Crystal record: Sr2Zn6In (P-3m1)

The starting structure is a calculated one from the Alexandria database (agm005666197).

Method
We optimised the atoms and lattice with plane-wave r2SCAN in our DFT code, keeping the symmetry. For comparison we relaxed it with the hybrid HSE06 (our DFT code), PBEsol (our DFT code) and the machine-learned potential SevenNet-l3i5.

Computing times, on virtual CPUs of a shared AMD EPYC server
Method | k-points | One run
r2SCAN (our DFT code) | 6×6×5 | 47 s on 1 CPU
r2SCAN (GPAW) | 6×6×5 | not given
PBEsol (our DFT code) | 6×6×5 | 23 s on 1 CPU
SCAN+rVV10 (VASP) | 6×6×5 | not given
r2SCAN+SOC (our DFT code) | 6×6×5 | 78 s on 1 CPU
HSE06 (our DFT code) | 6×6×5 | 37 s on 6 CPUs
SevenNet-l3i5 | n/a | under 1 s on 1 CPU
One run is the wall time to compute the 9-atom cell from scratch, at fixed geometry with those k-points, plus any analysis of its bands, orbitals and charges, which differs between methods.

A machine-learned potential finds that this structure, once disturbed, distorts and gains at least 12 meV per atom. HSE06 tends to make a metal's bands too wide and its moments too large, so a GGA is often nearer to measurement. The density of states is a broadened average over interpolated bands, and can be 20% or more from the value at the Fermi level itself.

Properties
Property | r2SCAN | HSE06 | PBEsol | SevenNet-l3i5
Formation energy (eV/atom) | −0.244 | −0.211 | −0.214 | −0.240
Volume per atom (Å³) | 21.09 | 21.96 | 20.46 | 22.03
Bulk modulus (GPa) | n/a | n/a | 52 | 40
Density of states within 0.4 eV of E_F (states/eV per atom) | 0.41 | 0.39 | 0.45 | n/a

It has no band gap in r2SCAN. It has none in HSE06 either.

Stability
At 0 K, SevenNet-l3i5 finds a vibration that is very soft or unstable.

Structure
Trigonal, P-3m1 (No. 164), with a = 5.987 Å, c = 6.116 Å
Zn 6i (0.3675, 0.1838, 0.358)
Sr 2d (1/3, 2/3, 0.149)
In 1a (0, 0, 0)